Relaxed structures: Ta4Nb3V

In Ta4Nb3V, one Nb atom in 12 (14-fold site) was replaced by Mo or Pb. All runs used one cell of 32 atoms, in which the atoms and the lattice relaxed.

Ta4Nb3V (P4/mmm), relaxed in r2SCAN+SOC:
{"group": "P4/mmm", "cell": {"a": 3.27, "c": 13.06}, "sites": [["Nb", "1c", 0.5, 0.5, 0], ["Nb", "2h", 0.5, 0.5, 0.2559], ["Ta", "2g", 0, 0, 0.1285], ["Ta", "2g", 0, 0, 0.3844], ["V", "1d", 0.5, 0.5, 0.5]]}

Ta4Nb3V (P4/mmm), relaxed in HSE06:
{"group": "P4/mmm", "cell": {"a": 3.265, "c": 13.051}, "sites": [["Nb", "1c", 0.5, 0.5, 0], ["Nb", "2h", 0.5, 0.5, 0.2561], ["Ta", "2g", 0, 0, 0.1289], ["Ta", "2g", 0, 0, 0.3856], ["V", "1d", 0.5, 0.5, 0.5]]}

Ta4Nb3V (P4/mmm), relaxed in HSE03:
{"group": "P4/mmm", "cell": {"a": 3.266, "c": 13.057}, "sites": [["Nb", "1c", 0.5, 0.5, 0], ["Nb", "2h", 0.5, 0.5, 0.256], ["Ta", "2g", 0, 0, 0.1287], ["Ta", "2g", 0, 0, 0.3853], ["V", "1d", 0.5, 0.5, 0.5]]}

Mo substituting for Nb (14-fold site) in Ta4Nb3V (P4/mmm), 1 in 12, relaxed in r2SCAN:
{"group": "I4mm", "cell": {"a": 6.532, "c": 26.074}, "sites": [["Mo", "2a", 0, 0, 0.3776], ["Nb", "2a", 0, 0, 0.1218], ["Nb", "2a", 0, 0, 0.2496], ["Nb", "2a", 0, 0, 0.6221], ["Nb", "2a", 0, 0, 0.7509], ["Nb", "2a", 0, 0, 0.8784], ["Nb", "4b", 0, 0.5, 0.1221], ["Nb", "4b", 0, 0.5, 0.2505], ["Nb", "4b", 0, 0.5, 0.378], ["Ta", "8c", 0.2466, 0.2466, 0.3154], ["Ta", "8c", 0.2466, 0.2466, 0.441], ["Ta", "8c", 0.2496, 0.2496, 0.0573], ["Ta", "8c", 0.2498, 0.2498, 0.686], ["V", "2a", 0, 0, 0.5007], ["V", "2a", 0, 0, 0.9994], ["V", "4b", 0, 0.5, 0.4996]]}

Mo substituting for Nb (14-fold site) in Ta4Nb3V (P4/mmm), 1 in 12, relaxed in PBEsol:
{"group": "I4mm", "cell": {"a": 6.481, "c": 25.846}, "sites": [["Mo", "2a", 0, 0, 0.3775], ["Nb", "2a", 0, 0, 0.122], ["Nb", "2a", 0, 0, 0.2497], ["Nb", "2a", 0, 0, 0.6223], ["Nb", "2a", 0, 0, 0.7508], ["Nb", "2a", 0, 0, 0.8782], ["Nb", "4b", 0, 0.5, 0.1223], ["Nb", "4b", 0, 0.5, 0.2504], ["Nb", "4b", 0, 0.5, 0.3779], ["Ta", "8c", 0.2469, 0.2469, 0.4409], ["Ta", "8c", 0.2471, 0.2471, 0.3152], ["Ta", "8c", 0.2497, 0.2497, 0.0576], ["Ta", "8c", 0.2497, 0.2497, 0.6861], ["V", "2a", 0, 0, 0.5004], ["V", "2a", 0, 0, 0.9995], ["V", "4b", 0, 0.5, 0.4997]]}

Mo substituting for Nb (14-fold site) in Ta4Nb3V (P4/mmm), 1 in 12, relaxed in r2SCAN+SOC:
{"group": "I4mm", "cell": {"a": 6.533, "c": 26.05}, "sites": [["Mo", "2a", 0, 0, 0.3776], ["Nb", "2a", 0, 0, 0.1218], ["Nb", "2a", 0, 0, 0.2496], ["Nb", "2a", 0, 0, 0.6221], ["Nb", "2a", 0, 0, 0.7509], ["Nb", "2a", 0, 0, 0.8783], ["Nb", "4b", 0, 0.5, 0.1221], ["Nb", "4b", 0, 0.5, 0.2505], ["Nb", "4b", 0, 0.5, 0.378], ["Ta", "8c", 0.2465, 0.2465, 0.3154], ["Ta", "8c", 0.2466, 0.2466, 0.441], ["Ta", "8c", 0.2496, 0.2496, 0.0574], ["Ta", "8c", 0.2497, 0.2497, 0.686], ["V", "2a", 0, 0, 0.5007], ["V", "2a", 0, 0, 0.9993], ["V", "4b", 0, 0.5, 0.4995]]}

Mo substituting for Nb (14-fold site) in Ta4Nb3V (P4/mmm), 1 in 12, relaxed in HSE06:
{"group": "I4mm", "cell": {"a": 6.523, "c": 26.039}, "sites": [["Mo", "2a", 0, 0, 0.3776], ["Nb", "2a", 0, 0, 0.1216], ["Nb", "2a", 0, 0, 0.2493], ["Nb", "2a", 0, 0, 0.6218], ["Nb", "2a", 0, 0, 0.7509], ["Nb", "2a", 0, 0, 0.8787], ["Nb", "4b", 0, 0.5, 0.1219], ["Nb", "4b", 0, 0.5, 0.2506], ["Nb", "4b", 0, 0.5, 0.3782], ["Ta", "8c", 0.2459, 0.2459, 0.3158], ["Ta", "8c", 0.2459, 0.2459, 0.4414], ["Ta", "8c", 0.2495, 0.2495, 0.0566], ["Ta", "8c", 0.2499, 0.2499, 0.6859], ["V", "2a", 0, 0, 0.5016], ["V", "2a", 0, 0, 0.9992], ["V", "4b", 0, 0.5, 0.4995]]}

Mo substituting for Nb (14-fold site) in Ta4Nb3V (P4/mmm), 1 in 12, relaxed in HSE03:
{"group": "I4mm", "cell": {"a": 6.524, "c": 26.05}, "sites": [["Mo", "2a", 0, 0, 0.3775], ["Nb", "2a", 0, 0, 0.1217], ["Nb", "2a", 0, 0, 0.2494], ["Nb", "2a", 0, 0, 0.6219], ["Nb", "2a", 0, 0, 0.7509], ["Nb", "2a", 0, 0, 0.8786], ["Nb", "4b", 0, 0.5, 0.122], ["Nb", "4b", 0, 0.5, 0.2506], ["Nb", "4b", 0, 0.5, 0.3781], ["Ta", "8c", 0.246, 0.246, 0.3157], ["Ta", "8c", 0.2461, 0.2461, 0.4413], ["Ta", "8c", 0.2495, 0.2495, 0.0568], ["Ta", "8c", 0.2498, 0.2498, 0.6859], ["V", "2a", 0, 0, 0.5013], ["V", "2a", 0, 0, 0.9992], ["V", "4b", 0, 0.5, 0.4995]]}

Pb substituting for Nb (14-fold site) in Ta4Nb3V (P4/mmm), 1 in 12, relaxed in r2SCAN:
{"group": "I4mm", "cell": {"a": 6.557, "c": 26.262}, "sites": [["Nb", "2a", 0, 0, 0.1215], ["Nb", "2a", 0, 0, 0.2497], ["Nb", "2a", 0, 0, 0.6227], ["Nb", "2a", 0, 0, 0.7461], ["Nb", "2a", 0, 0, 0.8768], ["Nb", "4b", 0, 0.5, 0.1223], ["Nb", "4b", 0, 0.5, 0.2499], ["Nb", "4b", 0, 0.5, 0.3776], ["Pb", "2a", 0, 0, 0.3783], ["Ta", "8c", 0.2394, 0.2394, 0.9439], ["Ta", "8c", 0.2409, 0.2409, 0.8119], ["Ta", "8c", 0.2482, 0.2482, 0.5584], ["Ta", "8c", 0.2492, 0.2492, 0.1858], ["V", "2a", 0, 0, 0.0031], ["V", "2a", 0, 0, 0.5018], ["V", "4b", 0, 0.5, 0.5]]}

Pb substituting for Nb (14-fold site) in Ta4Nb3V (P4/mmm), 1 in 12, relaxed in PBEsol:
{"group": "I4mm", "cell": {"a": 6.499, "c": 26.097}, "sites": [["Nb", "2a", 0, 0, 0.1218], ["Nb", "2a", 0, 0, 0.2498], ["Nb", "2a", 0, 0, 0.6228], ["Nb", "2a", 0, 0, 0.7461], ["Nb", "2a", 0, 0, 0.8768], ["Nb", "4b", 0, 0.5, 0.1224], ["Nb", "4b", 0, 0.5, 0.2498], ["Nb", "4b", 0, 0.5, 0.3775], ["Pb", "2a", 0, 0, 0.3781], ["Ta", "8c", 0.2399, 0.2399, 0.9438], ["Ta", "8c", 0.2412, 0.2412, 0.8119], ["Ta", "8c", 0.2485, 0.2485, 0.5586], ["Ta", "8c", 0.249, 0.249, 0.1859], ["V", "2a", 0, 0, 0.0031], ["V", "2a", 0, 0, 0.5014], ["V", "4b", 0, 0.5, 0.0001]]}

Pb substituting for Nb (14-fold site) in Ta4Nb3V (P4/mmm), 1 in 12, relaxed in r2SCAN+SOC:
{"group": "I4mm", "cell": {"a": 6.55, "c": 26.29}, "sites": [["Nb", "2a", 0, 0, 0.1214], ["Nb", "2a", 0, 0, 0.2496], ["Nb", "2a", 0, 0, 0.6229], ["Nb", "2a", 0, 0, 0.7462], ["Nb", "2a", 0, 0, 0.8769], ["Nb", "4b", 0, 0.5, 0.1224], ["Nb", "4b", 0, 0.5, 0.2499], ["Nb", "4b", 0, 0.5, 0.3776], ["Pb", "2a", 0, 0, 0.3783], ["Ta", "8c", 0.2398, 0.2398, 0.9439], ["Ta", "8c", 0.2412, 0.2412, 0.812], ["Ta", "8c", 0.2483, 0.2483, 0.5584], ["Ta", "8c", 0.2492, 0.2492, 0.1858], ["V", "2a", 0, 0, 0.003], ["V", "2a", 0, 0, 0.5015], ["V", "4b", 0, 0.5, 0.5]]}

Pb substituting for Nb (14-fold site) in Ta4Nb3V (P4/mmm), 1 in 12, relaxed in HSE06:
{"group": "I4mm", "cell": {"a": 6.555, "c": 26.193}, "sites": [["Nb", "2a", 0, 0, 0.1213], ["Nb", "2a", 0, 0, 0.2493], ["Nb", "2a", 0, 0, 0.6228], ["Nb", "2a", 0, 0, 0.746], ["Nb", "2a", 0, 0, 0.8767], ["Nb", "4b", 0, 0.5, 0.1224], ["Nb", "4b", 0, 0.5, 0.2501], ["Nb", "4b", 0, 0.5, 0.3776], ["Pb", "2a", 0, 0, 0.3784], ["Ta", "8c", 0.2382, 0.2382, 0.9443], ["Ta", "8c", 0.2405, 0.2405, 0.8117], ["Ta", "8c", 0.2477, 0.2477, 0.5582], ["Ta", "8c", 0.2494, 0.2494, 0.1857], ["V", "2a", 0, 0, 0.003], ["V", "2a", 0, 0, 0.5031], ["V", "4b", 0, 0.5, 0.4997]]}

Pb substituting for Nb (14-fold site) in Ta4Nb3V (P4/mmm), 1 in 12, relaxed in HSE03:
{"group": "I4mm", "cell": {"a": 6.556, "c": 26.208}, "sites": [["Nb", "2a", 0, 0, 0.1213], ["Nb", "2a", 0, 0, 0.2494], ["Nb", "2a", 0, 0, 0.6228], ["Nb", "2a", 0, 0, 0.7461], ["Nb", "2a", 0, 0, 0.8767], ["Nb", "4b", 0, 0.5, 0.1224], ["Nb", "4b", 0, 0.5, 0.25], ["Nb", "4b", 0, 0.5, 0.3775], ["Pb", "2a", 0, 0, 0.3784], ["Ta", "8c", 0.2385, 0.2385, 0.9443], ["Ta", "8c", 0.2406, 0.2406, 0.8118], ["Ta", "8c", 0.2477, 0.2477, 0.5582], ["Ta", "8c", 0.2493, 0.2493, 0.1857], ["V", "2a", 0, 0, 0.003], ["V", "2a", 0, 0, 0.5026], ["V", "4b", 0, 0.5, 0.4998]]}
